Relaxed structures: MgCu2SiS2Se2

In MgCu2SiS2Se2, every Cu atom was replaced by Li, Ag or Au. Each began in the structure of MgCu2SiS2Se2, and the atoms and the lattice relaxed within its symmetry.

MgCu2SiS2Se2 (C2), relaxed in PBEsol (VASP):
{"group": "C2", "cell": {"a": 11.729, "b": 5.515, "c": 5.53, "beta": 117.28}, "sites": [["Cu", "4c", 0.2499, 0.5006, 0.7219], ["Mg", "2a", 0, 0.5118, 0], ["S", "4c", 0.126, 0.7687, 0.3999], ["Se", "4c", 0.1325, 0.2225, 0.8601], ["Si", "2b", 0, 0.9846, 0.5]]}

MgCu2SiS2Se2 (C2), relaxed in MS0 (VASP):
{"group": "C2", "cell": {"a": 11.828, "b": 5.534, "c": 5.532, "beta": 117.12}, "sites": [["Cu", "4c", 0.2483, 0.4991, 0.7222], ["Mg", "2a", 0, 0.5122, 0], ["S", "4c", 0.1236, 0.7701, 0.3978], ["Se", "4c", 0.1308, 0.2219, 0.859], ["Si", "2b", 0, 0.9855, 0.5]]}

MgCu2SiS2Se2 (C2), relaxed in HSE12s (VASP):
{"group": "C2", "cell": {"a": 11.966, "b": 5.531, "c": 5.538, "beta": 116.78}, "sites": [["Cu", "4c", 0.2499, 0.5006, 0.7239], ["Mg", "2a", 0, 0.5104, 0], ["S", "4c", 0.1201, 0.7706, 0.3954], ["Se", "4c", 0.1272, 0.221, 0.8527], ["Si", "2b", 0, 0.9851, 0.5]]}

MgCu2SiS2Se2 (C2), relaxed in LDA (SIESTA):
{"group": "C2", "cell": {"a": 11.621, "b": 5.494, "c": 5.514, "beta": 117.41}, "sites": [["Cu", "4c", 0.2498, 0.5005, 0.7198], ["Mg", "2a", 0, 0.5128, 0], ["S", "4c", 0.1273, 0.7683, 0.401], ["Se", "4c", 0.1333, 0.2229, 0.8617], ["Si", "2b", 0, 0.9837, 0.5]]}

MgLi2SiS2Se2 (C2), relaxed in MS0 (VASP):
{"group": "C2", "cell": {"a": 12.42, "b": 5.541, "c": 5.524, "beta": 115.63}, "sites": [["Li", "4c", 0.2499, 0, 0.2751], ["Mg", "2a", 0, 0.5101, 0], ["S", "4c", 0.1152, 0.7715, 0.3907], ["Se", "4c", 0.1245, 0.2206, 0.8486], ["Si", "2b", 0, 0.9856, 0.5]]}

MgLi2SiS2Se2 (C2), relaxed in HSE06 (VASP):
{"group": "C2", "cell": {"a": 12.484, "b": 5.534, "c": 5.52, "beta": 115.25}, "sites": [["Li", "4c", 0.2497, 0.002, 0.2743], ["Mg", "2a", 0, 0.5087, 0], ["S", "4c", 0.1139, 0.7712, 0.3888], ["Se", "4c", 0.1232, 0.2197, 0.8458], ["Si", "2b", 0, 0.9854, 0.5]]}

MgLi2SiS2Se2 (C2), relaxed in LDA (SIESTA):
{"group": "C2", "cell": {"a": 12.188, "b": 5.503, "c": 5.491, "beta": 115.66}, "sites": [["Li", "4c", 0.2497, 0.0043, 0.2749], ["Mg", "2a", 0, 0.5062, 0], ["S", "4c", 0.1177, 0.7701, 0.39], ["Se", "4c", 0.1281, 0.2201, 0.8497], ["Si", "2b", 0, 0.9847, 0.5]]}

MgAg2SiS2Se2 (C2), relaxed in PBEsol (VASP):
{"group": "C2", "cell": {"a": 12.778, "b": 5.609, "c": 5.628, "beta": 115.71}, "sites": [["Ag", "4c", 0.2499, 0.003, 0.2851], ["Mg", "2a", 0, 0.5036, 0], ["S", "4c", 0.1077, 0.7707, 0.3806], ["Se", "4c", 0.1199, 0.2214, 0.8436], ["Si", "2b", 0, 0.9862, 0.5]]}

MgAg2SiS2Se2 (C2), relaxed in MS0 (VASP):
{"group": "C2", "cell": {"a": 13.029, "b": 5.617, "c": 5.623, "beta": 115.12}, "sites": [["Ag", "4c", 0.2497, 0.0008, 0.2781], ["Mg", "2a", 0, 0.5074, 0], ["S", "4c", 0.1055, 0.7712, 0.3806], ["Se", "4c", 0.1163, 0.2213, 0.8407], ["Si", "2b", 0, 0.9857, 0.5]]}

MgAg2SiS2Se2 (C2), relaxed in HSE06 (VASP):
{"group": "C2", "cell": {"a": 13.126, "b": 5.609, "c": 5.615, "beta": 114.88}, "sites": [["Ag", "4c", 0.2498, 0.0001, 0.2795], ["Mg", "2a", 0, 0.5078, 0], ["S", "4c", 0.1046, 0.7718, 0.3804], ["Se", "4c", 0.1145, 0.2211, 0.8389], ["Si", "2b", 0, 0.9862, 0.5]]}

MgAg2SiS2Se2 (C2), relaxed in LDA (SIESTA):
{"group": "C2", "cell": {"a": 12.677, "b": 5.555, "c": 5.595, "beta": 115.9}, "sites": [["Ag", "4c", 0.2497, 0.0128, 0.2967], ["Mg", "2a", 0, 0.4875, 0], ["S", "4c", 0.1056, 0.7703, 0.3698], ["Se", "4c", 0.1246, 0.2211, 0.8417], ["Si", "2b", 0, 0.9839, 0.5]]}

MgAu2SiS2Se2 (C2), relaxed in r2SCAN (VASP):
{"group": "C2", "cell": {"a": 12.897, "b": 6.125, "c": 5.179, "beta": 112.55}, "sites": [["Au", "4c", 0.141, 0.5029, 0.6295], ["Mg", "2a", 0, 0.5047, 0], ["S", "4c", 0.1098, 0.8076, 0.3498], ["Se", "4c", 0.1237, 0.1828, 0.8797], ["Si", "2b", 0, 0.9887, 0.5]]}

MgAu2SiS2Se2 (C2), relaxed in MS0 (VASP):
{"group": "C2", "cell": {"a": 13.426, "b": 6.113, "c": 5.181, "beta": 112.54}, "sites": [["Au", "4c", 0.131, 0.5022, 0.6274], ["Mg", "2a", 0, 0.5059, 0], ["S", "4c", 0.1061, 0.8068, 0.353], ["Se", "4c", 0.1199, 0.1835, 0.8786], ["Si", "2b", 0, 0.9892, 0.5]]}

MgAu2SiS2Se2 (C2), relaxed in HSE06 (VASP) (doubtful: it relaxed to a cell whose proportions differ from the given one's by over 8%):
{"group": "C2", "cell": {"a": 13.495, "b": 6.034, "c": 5.294, "beta": 112.61}, "sites": [["Au", "4c", 0.1361, 0.497, 0.638], ["Mg", "2a", 0, 0.4953, 0], ["S", "4c", 0.1039, 0.1923, 0.8546], ["Se", "4c", 0.1174, 0.8177, 0.3556], ["Si", "2b", 0, 0.0108, 0.5]]}

MgAu2SiS2Se2 (C2), relaxed in HSE12s (VASP) (doubtful: it relaxed to a cell whose proportions differ from the given one's by over 8%):
{"group": "C2", "cell": {"a": 13.352, "b": 6.006, "c": 5.312, "beta": 113.19}, "sites": [["Au", "4c", 0.14, 0.497, 0.6434], ["Mg", "2a", 0, 0.495, 0], ["S", "4c", 0.1046, 0.1926, 0.8556], ["Se", "4c", 0.1178, 0.8174, 0.358], ["Si", "2b", 0, 0.011, 0.5]]}

MgAu2SiS2Se2 (C2), relaxed in LDA (SIESTA):
{"group": "C2", "cell": {"a": 11.863, "b": 6.244, "c": 4.918, "beta": 112.5}, "sites": [["Au", "4c", 0.1465, 0.5027, 0.6283], ["Mg", "2a", 0, 0.506, 0], ["S", "4c", 0.1229, 0.8117, 0.3494], ["Se", "4c", 0.134, 0.1793, 0.8977], ["Si", "2b", 0, 0.9866, 0.5]]}
